Relaxed structures: Hf4NiP

In Hf4NiP, every P atom was replaced by As or Sb. Each began in the structure of Hf4NiP, and the atoms and the lattice relaxed within its symmetry.

Hf4NiP (P4/mcc), relaxed in r2SCAN (our DFT code):
{"group": "P4/mcc", "cell": {"a": 6.372, "c": 5.26}, "sites": [["Hf", "8m", 0.1579, 0.3369, 0], ["Ni", "2a", 0, 0, 0.25], ["P", "2c", 0.5, 0.5, 0.25]]}

Hf4NiP (P4/mcc), relaxed in BEEF-vdW (VASP):
{"group": "P4/mcc", "cell": {"a": 6.402, "c": 5.266}, "sites": [["Hf", "8m", 0.1594, 0.339, 0], ["Ni", "2a", 0, 0, 0.25], ["P", "2c", 0.5, 0.5, 0.25]]}

Hf4NiP (P4/mcc), relaxed in HSE06 (our DFT code):
{"group": "P4/mcc", "cell": {"a": 6.38, "c": 5.285}, "sites": [["Hf", "8m", 0.1582, 0.3367, 0], ["Ni", "2a", 0, 0, 0.25], ["P", "2c", 0.5, 0.5, 0.25]]}

Hf4NiAs (P4/mcc), relaxed in PBEsol (our DFT code):
{"group": "P4/mcc", "cell": {"a": 6.394, "c": 5.308}, "sites": [["As", "2c", 0.5, 0.5, 0.25], ["Hf", "8m", 0.1517, 0.3326, 0], ["Ni", "2a", 0, 0, 0.25]]}

Hf4NiAs (P4/mcc), relaxed in BEEF-vdW (VASP):
{"group": "P4/mcc", "cell": {"a": 6.467, "c": 5.393}, "sites": [["As", "2c", 0.5, 0.5, 0.25], ["Hf", "8m", 0.1519, 0.3327, 0], ["Ni", "2a", 0, 0, 0.25]]}

Hf4NiAs (P4/mcc), relaxed in HSE06 (our DFT code):
{"group": "P4/mcc", "cell": {"a": 6.451, "c": 5.373}, "sites": [["As", "2c", 0.5, 0.5, 0.25], ["Hf", "8m", 0.1522, 0.3321, 0], ["Ni", "2a", 0, 0, 0.25]]}

Hf4NiSb (P4/mcc), relaxed in PBEsol (our DFT code):
{"group": "P4/mcc", "cell": {"a": 6.545, "c": 5.497}, "sites": [["Hf", "8m", 0.1393, 0.3229, 0], ["Ni", "2a", 0, 0, 0.25], ["Sb", "2c", 0.5, 0.5, 0.25]]}

Hf4NiSb (P4/mcc), relaxed in BEEF-vdW (VASP):
{"group": "P4/mcc", "cell": {"a": 6.627, "c": 5.563}, "sites": [["Hf", "8m", 0.1394, 0.3235, 0], ["Ni", "2a", 0, 0, 0.25], ["Sb", "2c", 0.5, 0.5, 0.25]]}

Hf4NiSb (P4/mcc), relaxed in HSE06 (our DFT code):
{"group": "P4/mcc", "cell": {"a": 6.614, "c": 5.538}, "sites": [["Hf", "8m", 0.1403, 0.3228, 0], ["Ni", "2a", 0, 0, 0.25], ["Sb", "2c", 0.5, 0.5, 0.25]]}
